Relaxed structures: BaZrP2O8

In BaZrP2O8, every P atom was replaced by N, As or Sb. Each began in the structure of BaZrP2O8, and the atoms and the lattice relaxed within its symmetry.

BaZrN2O8 (P-3m1), unstable to distortion according to a learned potential, relaxed in PBEsol (our DFT code):
{"group": "P-3m1", "cell": {"a": 4.965, "c": 7.483}, "sites": [["Ba", "1a", 0, 0, 0], ["N", "2d", "1/3", "2/3", 0.2603], ["O", "2d", "1/3", "2/3", 0.0855], ["O", "6i", 0.1831, 0.3661, 0.325], ["Zr", "1b", 0, 0, 0.5]]}

BaZrN2O8 (P-3m1), unstable to distortion according to a learned potential, relaxed in r2SCAN (our DFT code):
{"group": "P-3m1", "cell": {"a": 4.974, "c": 7.572}, "sites": [["Ba", "1a", 0, 0, 0], ["N", "2d", "1/3", "2/3", 0.2632], ["O", "2d", "1/3", "2/3", 0.0896], ["O", "6i", 0.1836, 0.3671, 0.3264], ["Zr", "1b", 0, 0, 0.5]]}

BaZrN2O8 (P-3m1), unstable to distortion according to a learned potential, relaxed in PBEsol0 (our DFT code):
{"group": "P-3m1", "cell": {"a": 4.91, "c": 7.514}, "sites": [["Ba", "1a", 0, 0, 0], ["N", "2d", "1/3", "2/3", 0.2653], ["O", "2d", "1/3", "2/3", 0.0912], ["O", "6i", 0.1843, 0.3686, 0.3274], ["Zr", "1b", 0, 0, 0.5]]}

BaZrAs2O8 (P-3m1), relaxed in PBEsol (our DFT code):
{"group": "P-3m1", "cell": {"a": 5.505, "c": 7.407}, "sites": [["As", "2d", "1/3", "2/3", 0.2417], ["Ba", "1a", 0, 0, 0], ["O", "2d", "1/3", "2/3", 0.0177], ["O", "6i", 0.1667, 0.3333, 0.3233], ["Zr", "1b", 0, 0, 0.5]]}

BaZrAs2O8 (P-3m1), relaxed in r2SCAN (our DFT code):
{"group": "P-3m1", "cell": {"a": 5.505, "c": 7.476}, "sites": [["As", "2d", "1/3", "2/3", 0.2447], ["Ba", "1a", 0, 0, 0], ["O", "2d", "1/3", "2/3", 0.0238], ["O", "6i", 0.1677, 0.3354, 0.3248], ["Zr", "1b", 0, 0, 0.5]]}

BaZrAs2O8 (P-3m1), relaxed in PBEsol0 (our DFT code):
{"group": "P-3m1", "cell": {"a": 5.458, "c": 7.406}, "sites": [["As", "2d", "1/3", "2/3", 0.2443], ["Ba", "1a", 0, 0, 0], ["O", "2d", "1/3", "2/3", 0.0229], ["O", "6i", 0.1675, 0.3351, 0.3245], ["Zr", "1b", 0, 0, 0.5]]}

BaZrSb2O8 (P-3m1), relaxed in PBEsol (our DFT code):
{"group": "P-3m1", "cell": {"a": 5.812, "c": 7.31}, "sites": [["Ba", "1a", 0, 0, 0], ["O", "2d", "1/3", "2/3", 0.9776], ["O", "6i", 0.1578, 0.3155, 0.32], ["Sb", "2d", "1/3", "2/3", 0.2309], ["Zr", "1b", 0, 0, 0.5]]}

BaZrSb2O8 (P-3m1), relaxed in LDA (VASP):
{"group": "P-3m1", "cell": {"a": 5.766, "c": 7.202}, "sites": [["Ba", "1a", 0, 0, 0], ["O", "2d", "1/3", "2/3", 0.9673], ["O", "6i", 0.1572, 0.3144, 0.3173], ["Sb", "2d", "1/3", "2/3", 0.2252], ["Zr", "1b", 0, 0, 0.5]]}

BaZrSb2O8 (P-3m1), relaxed in PBEsol0 (our DFT code):
{"group": "P-3m1", "cell": {"a": 5.764, "c": 7.297}, "sites": [["Ba", "1a", 0, 0, 0], ["O", "2d", "1/3", "2/3", 0.9825], ["O", "6i", 0.1587, 0.3175, 0.3211], ["Sb", "2d", "1/3", "2/3", 0.2332], ["Zr", "1b", 0, 0, 0.5]]}

BaZrSb2O8 (P-3m1), held on the lattice of BaZrP2O8, relaxed in HSE06 (our DFT code):
{"group": "P-3m1", "cell": {"a": 5.273, "c": 7.603}, "sites": [["Ba", "1a", 0, 0, 0], ["O", "2d", "1/3", "2/3", 0.966], ["O", "6i", 0.1555, 0.311, 0.3129], ["Sb", "2d", "1/3", "2/3", 0.2092], ["Zr", "1b", 0, 0, 0.5]]}

BaZrSb2O8 (P-3m1), held on the lattice of BaZrP2O8, relaxed in PBEsol (our DFT code):
{"group": "P-3m1", "cell": {"a": 5.277, "c": 7.453}, "sites": [["Ba", "1a", 0, 0, 0], ["O", "2d", "1/3", "2/3", 0.9503], ["O", "6i", 0.1553, 0.3106, 0.31], ["Sb", "2d", "1/3", "2/3", 0.2009], ["Zr", "1b", 0, 0, 0.5]]}

BaZrSb2O8 (P-3m1), held on the lattice of BaZrP2O8, relaxed in r2SCAN (our DFT code):
{"group": "P-3m1", "cell": {"a": 5.281, "c": 7.525}, "sites": [["Ba", "1a", 0, 0, 0], ["O", "2d", "1/3", "2/3", 0.9575], ["O", "6i", 0.156, 0.3119, 0.3115], ["Sb", "2d", "1/3", "2/3", 0.2046], ["Zr", "1b", 0, 0, 0.5]]}

BaZrSb2O8 (P-3m1), held on the lattice of BaZrP2O8, relaxed in PBEsol0 (our DFT code):
{"group": "P-3m1", "cell": {"a": 5.239, "c": 7.46}, "sites": [["Ba", "1a", 0, 0, 0], ["O", "2d", "1/3", "2/3", 0.9571], ["O", "6i", 0.1556, 0.3112, 0.3106], ["Sb", "2d", "1/3", "2/3", 0.2041], ["Zr", "1b", 0, 0, 0.5]]}
